Relaxed structures from a DFT study of As on Te's site in GeTe (R3m)

They can include metastable forms and reference structures, such as a clean host or a free molecule. Learned potentials proposed many of the starting structures, and made any amorphous part.

A periodic cell (AsGe25Te24, charge -1), relaxed in r2SCAN+rVV10:
50
Lattice="0 0 -10.8076 10.4285 6.0209 -3.6025 0 -12.0418 -3.6025" pbc="T T T"
Ge 10.413 -1.167 -14.442
Ge 8.51 -4.925 -14.314
Te 0.021 -9.627 -12.952
Te 2.108 -6.016 -12.972
Te 4.153 -2.379 -12.999
Te 8.367 -2.396 -12.956
Te 6.283 1.226 -12.968
Te 8.376 4.835 -12.955
Te 6.286 -6.014 -12.944
Ge 10.407 -3.721 -10.959
Ge 4.165 -7.25 -10.874
Ge 8.383 -7.193 -10.928
Ge 2.07 -3.609 -10.859
Ge 6.227 -3.611 -10.897
Ge 4.149 -0.012 -10.863
Ge 8.34 -0.009 -10.871
Ge 6.218 3.587 -10.851
Ge 10.414 3.814 -10.714
Te 4.193 -4.808 -9.369
Te 8.359 -4.803 -9.373
Te 6.278 -1.188 -9.365
Te 4.182 2.413 -9.359
Te 2.094 -8.428 -9.344
Te 0.025 -4.775 -9.337
Te 2.101 -1.192 -9.348
Te 8.363 2.43 -9.337
Ge 4.159 -9.639 -7.285
Ge 2.054 -6.047 -7.277
Ge 6.259 -6.023 -7.26
Ge 10.413 -6.027 -7.267
Ge 8.338 -2.43 -7.254
Ge 6.234 1.211 -7.272
Ge 10.412 1.184 -7.29
Ge 4.195 -2.443 -7.239
Ge 1.878 1.084 -7.113
Te 0.018 -7.255 -5.793
Te 4.201 -7.213 -5.764
Te 2.108 -3.596 -5.754
Te 8.367 0.011 -5.765
Te 6.303 3.639 -5.784
Te 6.309 -3.615 -5.729
As 0.014 0.005 -5.688
Te 4.18 0.001 -5.745
Ge 1.967 -1.158 -3.765
Ge 2.06 -8.447 -3.664
Ge 4.156 -4.812 -3.672
Ge 6.214 -1.22 -3.672
Ge 8.341 2.413 -3.659
Te 0.016 -2.397 -2.171
Te 2.108 1.216 -2.179

A periodic cell (AsGe25Te24, charge +1), relaxed in r2SCAN+rVV10:
50
Lattice="0 0 -10.8076 10.4285 6.0209 -3.6025 0 -12.0418 -3.6025" pbc="T T T"
Ge 10.415 -1.166 -14.452
Ge 8.486 -4.956 -14.211
Te 0.011 -9.639 -12.973
Te 2.086 -6.017 -12.952
Te 4.148 -2.377 -13.024
Te 6.274 1.221 -13.022
Te 6.241 -6.039 -12.929
Te 8.362 -2.408 -12.936
Te 8.355 4.823 -12.924
Ge 6.366 3.676 -10.972
Ge 2.099 -3.615 -10.87
Ge 6.226 -3.578 -10.917
Ge 4.142 -0.047 -10.866
Ge 8.319 -0.036 -10.85
Ge 4.166 -7.192 -10.842
Ge 8.387 -7.178 -10.81
Ge 10.374 3.792 -10.612
Te 2.093 -8.431 -9.378
Te 0.033 -4.776 -9.368
Te 4.19 -4.796 -9.366
Te 8.334 -4.8 -9.369
Te 2.087 -1.195 -9.372
Te 6.261 -1.208 -9.349
Te 4.139 2.384 -9.342
Te 8.32 2.391 -9.332
As 10.056 5.785 -8.933
Ge 2.332 1.344 -7.499
Ge 0.006 -9.74 -7.344
Ge 4.181 -9.627 -7.309
Ge 2.06 -5.999 -7.298
Ge 6.295 -6.009 -7.266
Ge 8.345 -2.384 -7.267
Ge 4.198 -2.441 -7.248
Ge 6.279 1.186 -7.24
Te 2.079 -10.838 -5.76
Te 0.024 -7.26 -5.822
Te 4.2 -7.225 -5.817
Te 6.316 -3.61 -5.769
Te 4.179 -0.002 -5.773
Te 8.369 0.011 -5.754
Te 2.102 -3.609 -5.732
Te 6.227 3.595 -5.711
Ge 1.948 -1.123 -3.757
Ge 0.053 -12.007 -3.691
Ge 2.033 -8.427 -3.661
Ge 0.005 -4.846 -3.699
Ge 6.254 -1.245 -3.69
Ge 8.369 2.437 -3.656
Ge 4.126 -4.815 -3.643
Te 0.002 -2.419 -2.166

A periodic cell (AsGe50Te49, charge -1), relaxed in r2SCAN+rVV10:
100
Lattice="10.4285 -6.0209 -7.205 0 12.0418 -7.205 10.4285 6.0209 7.205" pbc="T T T"
Ge 10.431 3.801 -10.667
Ge 8.555 7.061 -10.698
Ge 12.312 7.066 -10.706
Te 10.421 -1.136 -9.356
Te 4.167 9.678 -9.362
Te 16.675 9.676 -9.363
Te 8.343 2.489 -9.335
Te 12.502 2.488 -9.334
Te 6.278 6.076 -9.345
As 10.437 6.065 -9.281
Te 14.567 6.073 -9.346
Te 8.354 9.667 -9.347
Te 12.494 9.668 -9.348
Ge 8.383 4.786 -7.262
Ge 12.437 4.798 -7.273
Ge 10.424 8.233 -7.318
Ge 10.426 1.147 -7.225
Ge 6.253 8.366 -7.23
Ge 14.6 8.364 -7.228
Ge 4.159 11.991 -7.215
Ge 8.351 11.958 -7.246
Ge 12.505 11.956 -7.248
Ge 16.696 11.984 -7.215
Te 8.335 0.047 -5.752
Te 12.509 0.048 -5.75
Te 6.274 3.678 -5.77
Te 14.56 3.683 -5.776
Te 4.162 7.284 -5.757
Te 8.331 7.271 -5.758
Te 12.502 7.272 -5.759
Te 16.681 7.281 -5.755
Te 10.422 10.84 -5.796
Te 6.247 10.887 -5.757
Te 14.593 10.886 -5.759
Te 10.423 -3.576 -5.736
Te 10.416 3.665 -5.741
Te 2.07 10.883 -5.748
Te 18.772 10.883 -5.745
Ge 10.427 13.169 -3.661
Ge 6.267 -1.288 -3.626
Ge 10.43 -1.265 -3.611
Ge 14.589 -1.287 -3.626
Ge 4.159 2.353 -3.634
Ge 8.329 2.351 -3.622
Ge 12.523 2.355 -3.629
Ge 16.69 2.357 -3.64
Ge 2.075 5.987 -3.623
Ge 6.252 5.96 -3.627
Ge 10.429 5.984 -3.627
Ge 14.6 5.963 -3.631
Ge 18.781 5.985 -3.623
Ge 4.165 9.59 -3.599
Ge 8.345 9.586 -3.62
Ge 12.511 9.587 -3.62
Ge 16.695 9.593 -3.601
Ge 6.225 13.181 -3.629
Ge 14.629 13.182 -3.626
Te 2.071 1.255 -2.162
Te 6.238 1.256 -2.154
Te 14.6 1.259 -2.16
Te 18.764 1.253 -2.166
Te 4.155 4.875 -2.155
Te 8.335 4.875 -2.154
Te 12.509 4.875 -2.154
Te 16.682 4.879 -2.159
Te 8.331 12.097 -2.168
Te 12.512 12.093 -2.166
Te 10.418 15.699 -2.173
Te 10.421 1.266 -2.149
Te 6.252 8.483 -2.147
Te 10.422 8.49 -2.143
Te 14.593 8.486 -2.146
Ge 2.085 3.539 -0.015
Ge 10.43 3.549 -0.019
Ge 14.619 3.546 -0.034
Ge 18.775 3.538 -0.018
Ge 6.24 3.55 -0.035
Ge 4.155 7.191 -0.025
Ge 8.336 7.182 -0.009
Ge 12.523 7.181 -0.011
Ge 16.698 7.184 -0.028
Ge 6.228 10.788 -0.033
Ge 10.429 10.833 -0.007
Ge 14.622 10.791 -0.032
Ge 8.35 14.405 -0.015
Ge 12.505 14.402 -0.017
Ge 10.428 17.996 -0.023
Te 8.331 2.458 1.442
Te 12.512 2.458 1.443
Te 8.332 9.713 1.45
Te 4.168 2.461 1.454
Te 16.679 2.455 1.454
Te 6.24 6.079 1.454
Te 10.424 6.082 1.464
Te 14.603 6.078 1.453
Te 12.512 9.71 1.452
Te 10.423 13.321 1.465
Ge 8.336 4.749 3.56
Ge 12.516 4.748 3.564
Ge 10.423 8.381 3.569

A periodic cell (AsGe50Te49, charge -1), relaxed in r2SCAN+rVV10:
100
Lattice="10.4285 -6.0209 -7.205 0 12.0418 -7.205 10.4285 6.0209 7.205" pbc="T T T"
Ge 10.427 3.867 -10.673
Ge 8.546 7.123 -10.687
Ge 12.298 7.12 -10.688
Te 10.424 -1.197 -9.364
Te 8.351 2.44 -9.35
Te 14.567 6.022 -9.351
Te 4.17 9.627 -9.368
Te 8.352 9.625 -9.352
Te 12.496 9.624 -9.352
Te 16.678 9.624 -9.369
Te 12.501 2.435 -9.349
Te 6.282 6.021 -9.349
As 10.423 6.053 -9.274
Ge 8.394 4.837 -7.261
Ge 12.454 4.837 -7.263
Ge 10.424 8.284 -7.309
Ge 10.424 1.206 -7.223
Ge 14.58 1.22 -7.229
Ge 16.66 4.826 -7.233
Ge 6.256 8.425 -7.221
Ge 14.591 8.425 -7.222
Ge 8.352 12.003 -7.222
Ge 12.496 12.006 -7.225
Te 10.424 -3.621 -5.751
Te 8.34 -0.005 -5.764
Te 12.507 -0.006 -5.765
Te 6.283 3.632 -5.786
Te 10.424 3.605 -5.759
Te 14.568 3.633 -5.786
Te 4.169 7.228 -5.762
Te 8.339 7.21 -5.764
Te 12.509 7.213 -5.762
Te 16.681 7.23 -5.766
Te 6.248 10.833 -5.762
Te 10.427 10.784 -5.794
Te 14.6 10.832 -5.762
Te 2.078 10.842 -5.746
Te 18.77 10.841 -5.745
Ge 10.426 13.216 -3.658
Ge 6.263 -1.228 -3.623
Ge 10.424 -1.207 -3.601
Ge 14.584 -1.225 -3.624
Ge 4.172 2.406 -3.638
Ge 8.332 2.412 -3.618
Ge 12.513 2.411 -3.619
Ge 16.677 2.406 -3.638
Ge 2.069 6.045 -3.615
Ge 6.246 6.014 -3.622
Ge 10.425 6.016 -3.617
Ge 14.604 6.018 -3.619
Ge 18.778 6.046 -3.619
Ge 4.161 9.64 -3.598
Ge 8.342 9.633 -3.629
Ge 12.507 9.633 -3.628
Ge 16.685 9.64 -3.598
Ge 6.226 13.238 -3.622
Ge 14.622 13.238 -3.621
Te 2.087 1.201 -2.169
Te 6.252 1.199 -2.161
Te 14.597 1.202 -2.162
Te 18.762 1.201 -2.17
Te 4.16 4.819 -2.162
Te 8.335 4.824 -2.154
Te 12.517 4.824 -2.152
Te 16.689 4.819 -2.162
Te 6.257 8.423 -2.154
Te 10.425 8.423 -2.157
Te 14.591 8.427 -2.154
Te 8.337 12.039 -2.171
Te 12.514 12.037 -2.17
Te 10.425 15.636 -2.178
Te 10.422 1.208 -2.146
Ge 4.155 0.002 -0.004
Ge 16.691 0.001 -0.007
Ge 2.082 3.598 -0.005
Ge 6.229 3.597 -0.013
Ge 10.423 3.609 -0.011
Ge 14.618 3.595 -0.013
Ge 18.765 3.597 -0.006
Ge 8.329 7.237 -0.008
Ge 12.517 7.238 -0.005
Ge 16.695 7.241 -0.026
Ge 14.616 10.845 -0.025
Ge 10.422 10.876 -0.012
Ge 8.349 14.458 -0.008
Ge 12.501 14.459 -0.007
Te 8.333 2.399 1.44
Te 12.514 2.401 1.443
Te 6.243 6.021 1.438
Te 10.424 6.029 1.442
Te 14.608 6.019 1.44
Te 8.335 9.649 1.443
Te 12.514 9.653 1.444
Te 4.162 2.399 1.457
Te 16.688 2.4 1.458
Te 10.426 13.263 1.46
Ge 8.336 4.805 3.565
Ge 12.511 4.804 3.566
Ge 10.424 8.427 3.571
Ge 10.423 6.019 7.188

A periodic cell (AsGe25Te24, charge -1), relaxed in HSE06:
50
Lattice="0 0 -10.8076 10.4285 6.0209 -3.6025 0 -12.0418 -3.6025" pbc="T T T"
Ge 10.413 -1.167 -14.44
Ge 8.507 -4.925 -14.307
Te 0.022 -9.629 -12.958
Te 2.109 -6.013 -12.976
Te 4.153 -2.379 -13.001
Te 8.369 -2.396 -12.96
Te 6.28 1.223 -12.973
Te 8.372 4.835 -12.961
Te 6.283 -6.017 -12.947
Ge 10.409 -3.722 -10.957
Ge 4.166 -7.247 -10.868
Ge 8.386 -7.195 -10.923
Ge 2.069 -3.608 -10.855
Ge 6.226 -3.613 -10.894
Ge 4.148 -0.011 -10.861
Ge 8.342 -0.01 -10.868
Ge 6.217 3.589 -10.847
Ge 10.415 3.814 -10.708
Te 2.093 -8.426 -9.351
Te 4.191 -4.805 -9.372
Te 8.36 -4.801 -9.378
Te 2.103 -1.191 -9.354
Te 6.277 -1.189 -9.374
Te 4.181 2.411 -9.363
Te 0.024 -4.777 -9.342
Te 8.36 2.429 -9.344
Ge 4.161 -9.636 -7.281
Ge 2.053 -6.048 -7.272
Ge 6.257 -6.022 -7.256
Ge 6.236 1.21 -7.268
Ge 10.409 1.18 -7.285
Ge 4.195 -2.438 -7.234
Ge 8.338 -2.424 -7.248
Ge 1.88 1.082 -7.106
Te 0.017 -7.258 -5.798
Te 4.2 -7.213 -5.766
Te 2.11 -3.598 -5.757
Te 8.363 0.012 -5.765
Te 6.304 3.638 -5.789
Te 6.307 -3.613 -5.737
As 0.012 0.005 -5.692
Te 4.181 0.001 -5.748
Ge 1.97 -1.159 -3.761
Ge 2.064 -8.445 -3.657
Ge 4.158 -4.809 -3.664
Ge 6.217 -1.222 -3.666
Ge 8.341 2.411 -3.652
Ge 10.416 6.013 -3.663
Te 0.019 -2.401 -2.178
Te 2.108 1.216 -2.186

A periodic cell (AsGe25Te24, net moment 1 μB), relaxed in HSE06:
50
Lattice="0 0 -10.8076 10.4285 6.0209 -3.6025 0 -12.0418 -3.6025" pbc="T T T"
Ge 10.419 -1.166 -14.451
Ge 8.504 -4.92 -14.307
Te 0.033 -9.623 -12.973
Te 2.117 -6.005 -12.985
Te 6.292 -6.009 -12.953
Te 4.159 -2.371 -13.011
Te 8.378 -2.385 -12.973
Te 6.288 1.228 -12.974
Te 8.381 4.838 -12.965
Ge 10.401 -3.719 -10.953
Ge 4.18 -7.245 -10.888
Ge 8.375 -7.201 -10.926
Ge 2.076 -3.611 -10.864
Ge 6.231 -3.609 -10.907
Ge 4.154 -0.007 -10.87
Ge 8.344 -0.014 -10.872
Ge 6.221 3.592 -10.853
Ge 10.417 3.805 -10.708
Te 2.114 -8.422 -9.379
Te 4.207 -4.8 -9.389
Te 8.366 -4.795 -9.395
Te 2.115 -1.182 -9.37
Te 6.288 -1.183 -9.384
Te 4.193 2.416 -9.369
Te 0.038 -4.777 -9.349
Te 8.369 2.434 -9.348
Ge 4.153 -9.64 -7.277
Ge 2.056 -6.054 -7.276
Ge 8.34 -2.416 -7.258
Ge 6.247 1.223 -7.288
Ge 10.415 1.185 -7.299
Ge 6.255 -6.023 -7.25
Ge 4.201 -2.435 -7.246
Ge 1.879 1.077 -7.112
Te 0.029 -7.254 -5.805
Te 4.209 -7.212 -5.766
Te 2.124 -3.597 -5.77
Te 4.2 0.015 -5.775
Te 8.377 0.026 -5.783
Te 6.316 3.645 -5.802
Te 6.314 -3.601 -5.746
As 0.028 0.011 -5.706
Ge 1.967 -1.165 -3.76
Ge 2.071 -8.441 -3.664
Ge 4.155 -4.808 -3.668
Ge 6.214 -1.219 -3.67
Ge 10.414 6.013 -3.671
Ge 8.339 2.407 -3.647
Te 0.029 -2.397 -2.196
Te 2.113 1.218 -2.192

A periodic cell (AsGe25Te24, charge +1), relaxed in HSE06:
50
Lattice="0 0 -10.8076 10.4285 6.0209 -3.6025 0 -12.0418 -3.6025" pbc="T T T"
Te 10.424 -3.606 -16.586
Ge 10.424 -1.174 -14.449
Ge 8.438 -4.976 -14.208
Te 4.132 -9.655 -12.954
Te 2.081 -6.013 -12.984
Te 6.221 -6.028 -12.974
Te 4.138 -2.372 -13.046
Te 6.258 1.213 -13.022
Te 8.357 -2.411 -12.949
Te 8.343 4.816 -12.92
Ge 6.405 3.696 -10.969
Ge 4.165 -7.163 -10.857
Ge 6.228 -3.575 -10.921
Ge 4.132 -0.052 -10.864
Ge 8.332 -0.042 -10.886
Ge 2.103 -3.629 -10.843
Ge 8.434 -7.164 -10.65
Ge 10.337 3.766 -10.604
Te 2.137 -8.404 -9.404
Te 0.02 -4.791 -9.363
Te 4.199 -4.789 -9.366
Te 8.342 -4.77 -9.359
Te 2.087 -1.211 -9.38
Te 6.259 -1.212 -9.382
Te 8.317 2.372 -9.371
As 9.918 5.717 -8.902
Ge 2.369 1.369 -7.486
Ge 0.008 -9.74 -7.337
Ge 2.07 -5.986 -7.282
Ge 6.306 1.169 -7.253
Ge 6.274 -6.007 -7.233
Ge 4.195 -2.428 -7.242
Ge 8.338 -2.387 -7.24
Te 2.088 -10.833 -5.772
Te 0.014 -7.267 -5.837
Te 4.181 -7.23 -5.816
Te 6.293 -3.609 -5.759
Te 4.215 0.03 -5.8
Te 8.38 0.012 -5.765
Te 6.268 3.62 -5.771
Te 2.093 -3.601 -5.741
Ge 2.021 -8.433 -3.66
Ge 0.016 -4.853 -3.712
Ge 4.131 -4.801 -3.679
Ge 6.276 -1.238 -3.678
Ge 1.98 -1.129 -3.747
Ge 4.181 2.414 -3.686
Ge 8.364 2.414 -3.632
Te 0.035 -2.425 -2.156
Ge 0.051 0.03 -0.047

A periodic cell (AsGe25Te24, charge -1), relaxed in DD-RSH-CAM:
50
Lattice="0 0 -10.8076 10.4285 6.0209 -3.6025 0 -12.0418 -3.6025" pbc="T T T"
Ge 10.414 -1.167 -14.451
Ge 8.507 -4.924 -14.318
Te 2.108 -6.014 -12.965
Te 4.152 -2.379 -12.99
Te 6.28 1.223 -12.962
Te 0.021 -9.63 -12.947
Te 6.282 -6.018 -12.936
Te 8.368 -2.396 -12.949
Te 8.371 4.834 -12.95
Ge 10.41 -3.721 -10.968
Ge 4.167 -7.247 -10.879
Ge 8.386 -7.194 -10.934
Ge 2.07 -3.607 -10.866
Ge 6.227 -3.612 -10.905
Ge 4.149 -0.011 -10.872
Ge 8.342 -0.009 -10.879
Ge 6.218 3.589 -10.858
Ge 10.416 3.814 -10.719
Te 4.19 -4.805 -9.361
Te 8.359 -4.801 -9.367
Te 6.276 -1.189 -9.363
Te 4.181 2.41 -9.352
Te 2.092 -8.427 -9.34
Te 0.024 -4.777 -9.331
Te 2.102 -1.191 -9.343
Te 8.359 2.429 -9.333
Ge 4.162 -9.635 -7.292
Ge 2.054 -6.047 -7.283
Ge 6.258 -6.022 -7.267
Ge 8.339 -2.423 -7.259
Ge 6.236 1.211 -7.279
Ge 10.41 1.18 -7.296
Ge 4.196 -2.438 -7.245
Ge 1.88 1.082 -7.117
Te 0.016 -7.258 -5.787
Te 4.2 -7.214 -5.756
Te 8.363 0.011 -5.754
Te 6.303 3.638 -5.778
Te 2.109 -3.599 -5.747
Te 6.306 -3.614 -5.726
As 0.011 0.005 -5.681
Te 4.181 0.001 -5.737
Ge 1.971 -1.159 -3.772
Ge 2.065 -8.444 -3.668
Ge 4.159 -4.809 -3.675
Ge 6.217 -1.222 -3.677
Ge 8.342 2.412 -3.663
Ge 10.416 6.013 -3.674
Te 0.019 -2.402 -2.167
Te 2.107 1.216 -2.175

A periodic cell (AsGe25Te24, net moment 1 μB), relaxed in DD-RSH-CAM:
50
Lattice="0 0 -10.8076 10.4285 6.0209 -3.6025 0 -12.0418 -3.6025" pbc="T T T"
Ge 10.419 -1.165 -14.462
Ge 8.504 -4.919 -14.318
Te 0.033 -9.623 -12.962
Te 2.117 -6.005 -12.974
Te 4.159 -2.371 -13
Te 8.377 -2.385 -12.962
Te 6.287 1.228 -12.963
Te 8.381 4.838 -12.954
Te 6.291 -6.009 -12.942
Ge 10.402 -3.719 -10.964
Ge 4.181 -7.244 -10.899
Ge 8.375 -7.2 -10.937
Ge 2.077 -3.61 -10.875
Ge 6.232 -3.609 -10.918
Ge 4.155 -0.007 -10.881
Ge 8.345 -0.013 -10.883
Ge 6.222 3.592 -10.864
Ge 10.418 3.806 -10.719
Te 2.114 -8.422 -9.368
Te 4.206 -4.8 -9.378
Te 8.365 -4.795 -9.384
Te 2.115 -1.182 -9.359
Te 6.287 -1.183 -9.373
Te 4.192 2.416 -9.358
Te 0.038 -4.777 -9.338
Te 8.368 2.434 -9.337
Ge 4.154 -9.64 -7.288
Ge 2.057 -6.053 -7.287
Ge 6.255 -6.022 -7.261
Ge 4.202 -2.435 -7.257
Ge 8.341 -2.415 -7.269
Ge 6.248 1.223 -7.299
Ge 10.416 1.186 -7.31
Ge 1.879 1.078 -7.123
Te 0.028 -7.254 -5.794
Te 4.208 -7.212 -5.755
Te 2.124 -3.597 -5.759
Te 4.199 0.015 -5.764
Te 8.376 0.025 -5.771
Te 6.315 3.645 -5.791
Te 6.313 -3.602 -5.734
As 0.027 0.011 -5.695
Ge 1.968 -1.165 -3.771
Ge 2.071 -8.441 -3.675
Ge 4.155 -4.807 -3.679
Ge 6.215 -1.218 -3.681
Ge 8.34 2.408 -3.659
Ge 10.415 6.014 -3.682
Te 0.029 -2.397 -2.185
Te 2.112 1.217 -2.181

A periodic cell (AsGe25Te24, charge +1), relaxed in DD-RSH-CAM:
50
Lattice="0 0 -10.8076 10.4285 6.0209 -3.6025 0 -12.0418 -3.6025" pbc="T T T"
Te 10.422 -3.61 -16.572
Ge 10.42 -1.166 -14.457
Ge 8.475 -4.954 -14.226
Te 4.145 -2.375 -13.021
Te 6.269 1.221 -13.018
Te 2.085 -6.021 -12.946
Te 6.24 -6.045 -12.919
Te 8.36 -2.41 -12.927
Te 8.358 4.823 -12.928
Ge 2.318 -10.702 -11.109
Ge 6.379 3.682 -10.988
Ge 2.102 -3.625 -10.881
Ge 6.224 -3.579 -10.924
Ge 4.14 -0.048 -10.865
Ge 8.321 -0.031 -10.866
Ge 4.165 -7.184 -10.846
Ge 8.392 -7.179 -10.798
Ge 10.369 3.781 -10.622
Te 2.099 -8.431 -9.363
Te 0.029 -4.771 -9.365
Te 4.193 -4.796 -9.352
Te 8.339 -4.796 -9.363
Te 2.079 -1.213 -9.368
Te 6.223 -8.446 -9.307
Te 6.262 -1.207 -9.344
Te 4.154 2.397 -9.332
Te 8.312 2.391 -9.317
As 10.046 5.783 -8.926
Ge 0.011 -9.741 -7.351
Ge 2.058 -5.992 -7.305
Ge 6.293 -6.005 -7.273
Ge 4.2 -2.437 -7.253
Ge 8.34 -2.383 -7.276
Ge 6.283 1.183 -7.239
Te 0.019 -7.263 -5.816
Te 4.195 -7.229 -5.815
Te 6.317 -3.612 -5.763
Te 4.176 0.005 -5.763
Te 2.1 -3.604 -5.722
Te 8.376 0.008 -5.747
Ge 1.961 -1.122 -3.764
Ge 0.056 -12.002 -3.696
Ge 2.03 -8.43 -3.662
Ge 0.01 -4.848 -3.707
Ge 4.13 -4.815 -3.656
Ge 6.261 -1.243 -3.699
Ge 4.183 2.414 -3.715
Ge 8.369 2.431 -3.668
Te 0.008 -2.415 -2.16
Te 2.084 1.203 -2.146
